Relaxed structures: Ni7Sn4

Superlattices of Ni7Sn4 and Ni7Si4 were built with (0001) interfaces. Each has n planes of Sn and then n of Si, and n was varied. Each stands free: its atoms and lattice relaxed, so the two kinds of layer share one in-plane lattice. The two pure crystals are given unstrained, in the same structure.

Ni7Sn2Si2 (P3m1), 4 + 4 superlattice, unstable to distortion according to a learned potential, relaxed in PBE:
{"group": "P3m1", "cell": {"a": 4.053, "c": 20.549}, "sites": [["Ni", "1a", 0, 0, 0.2922], ["Ni", "1a", 0, 0, 0.7351], ["Ni", "1b", "1/3", "2/3", 0.0575], ["Ni", "1b", "1/3", "2/3", 0.1892], ["Ni", "1b", "1/3", "2/3", 0.3276], ["Ni", "1b", "1/3", "2/3", 0.4457], ["Ni", "1b", "1/3", "2/3", 0.561], ["Ni", "1b", "1/3", "2/3", 0.6789], ["Ni", "1b", "1/3", "2/3", 0.7973], ["Ni", "1b", "1/3", "2/3", 0.9305], ["Ni", "1c", "2/3", "1/3", 0.1234], ["Ni", "1c", "2/3", "1/3", 0.3905], ["Ni", "1c", "2/3", "1/3", 0.6177], ["Ni", "1c", "2/3", "1/3", 0.8501], ["Si", "1a", 0, 0, 0.4012], ["Si", "1a", 0, 0, 0.6189], ["Si", "1c", "2/3", "1/3", 0.5036], ["Si", "1c", "2/3", "1/3", 0.7381], ["Sn", "1a", 0, 0, 0.1206], ["Sn", "1a", 0, 0, 0.8759], ["Sn", "1c", "2/3", "1/3", 0.2503], ["Sn", "1c", "2/3", "1/3", 0.9944]]}
